Relaxed structures: ScMnFe4

In ScMnFe4, a fraction x of the Fe atoms was replaced by Co. Every composition used one cell of 6 atoms with 4 of these sites, and the atoms and the lattice relaxed.

ScMnFe4 (F-43m), spin-polarized, relaxed in GAM (VASP):
{"group": "F-43m", "cell": {"a": 7.045}, "sites": [["Fe", "16e", 0.1249, 0.1249, 0.6249], ["Mn", "4c", 0.25, 0.25, 0.25], ["Sc", "4a", 0, 0, 0]]}

ScMnFe3Co (R3m), spin-polarized, relaxed in PBEsol (our DFT code):
{"group": "R3m", "cell": {"a": 4.739, "c": 11.639}, "sites": [["Co", "3a", 0, 0, 0.6247], ["Fe", "9b", 0.0021, 0.5011, 0.1252], ["Mn", "3a", 0, 0, 0.25], ["Sc", "3a", 0, 0, 0.9995]]}

ScMnFe3Co (R3m), spin-polarized, relaxed in r2SCAN+rVV10 (our DFT code):
{"group": "R3m", "cell": {"a": 4.882, "c": 11.755}, "sites": [["Co", "3a", 0, 0, 0.3751], ["Fe", "9b", 0.1673, 0.3345, 0.2082], ["Mn", "3a", 0, 0, 0.7501], ["Sc", "3a", 0, 0, 0.0003]]}

ScMnFe2Co2 (Imm2), spin-polarized, relaxed in PBEsol (our DFT code):
{"group": "Imm2", "cell": {"a": 4.731, "b": 4.803, "c": 6.64}, "sites": [["Co", "4d", 0, 0.2497, 0.6243], ["Fe", "4c", 0.2488, 0, 0.3763], ["Mn", "2b", 0, 0.5, 0.2506], ["Sc", "2a", 0, 0, 0.998]]}

ScMnFe2Co2 (Imm2), spin-polarized, relaxed in GAM (VASP):
{"group": "Imm2", "cell": {"a": 4.908, "b": 4.947, "c": 6.916}, "sites": [["Co", "4c", 0.2495, 0, 0.6246], ["Fe", "4d", 0, 0.249, 0.3756], ["Mn", "2b", 0, 0.5, 0.751], ["Sc", "2a", 0, 0, 0.9986]]}

ScMnFe2Co2 (Imm2), spin-polarized, relaxed in r2SCAN+rVV10 (our DFT code):
{"group": "Imm2", "cell": {"a": 4.809, "b": 4.891, "c": 6.778}, "sites": [["Co", "4c", 0.2498, 0, 0.6243], ["Fe", "4d", 0, 0.2489, 0.3757], ["Mn", "2b", 0, 0.5, 0.7515], ["Sc", "2a", 0, 0, 0.9985]]}

ScMnFe2Co2 (Imm2), spin-polarized, relaxed in HSE06 (our DFT code) (doubtful: it relaxed to a cell whose proportions differ from the given one's by over 8%):
{"group": "Imm2", "cell": {"a": 5.049, "b": 5.238, "c": 6.514}, "sites": [["Co", "4c", 0.2481, 0.5, 0.1235], ["Fe", "4d", 0, 0.2497, 0.3764], ["Mn", "2b", 0, 0.5, 0.7598], ["Sc", "2a", 0, 0, 0.9905]]}

ScMnFeCo3 (R3m), spin-polarized, relaxed in PBEsol (our DFT code):
{"group": "R3m", "cell": {"a": 4.774, "c": 11.397}, "sites": [["Co", "9b", 0.0012, 0.5006, 0.1248], ["Fe", "3a", 0, 0, 0.6239], ["Mn", "3a", 0, 0, 0.2511], ["Sc", "3a", 0, 0, 0.0006]]}

ScMnFeCo3 (R3m), spin-polarized, relaxed in r2SCAN+rVV10 (our DFT code):
{"group": "R3m", "cell": {"a": 4.805, "c": 11.743}, "sites": [["Co", "9b", 0.0009, 0.5005, 0.125], ["Fe", "3a", 0, 0, 0.6243], ["Mn", "3a", 0, 0, 0.2498], ["Sc", "3a", 0, 0, 0.0008]]}

ScMnCo4 (F-43m), spin-polarized, relaxed in GAM (VASP):
{"group": "F-43m", "cell": {"a": 6.87}, "sites": [["Co", "16e", 0.1246, 0.1246, 0.6246], ["Mn", "4c", 0.25, 0.25, 0.25], ["Sc", "4a", 0, 0, 0]]}

ScMnCo4 (F-43m), spin-polarized, relaxed in r2SCAN+rVV10 (our DFT code):
{"group": "F-43m", "cell": {"a": 6.748}, "sites": [["Co", "16e", 0.1246, 0.1246, 0.6246], ["Mn", "4c", 0.25, 0.25, 0.25], ["Sc", "4a", 0, 0, 0]]}

ScMnCo4 (F-43m), spin-polarized, relaxed in HSE12s (our DFT code):
{"group": "F-43m", "cell": {"a": 7.193}, "sites": [["Co", "16e", 0.1274, 0.1274, 0.6274], ["Mn", "4c", 0.25, 0.25, 0.25], ["Sc", "4a", 0, 0, 0]]}
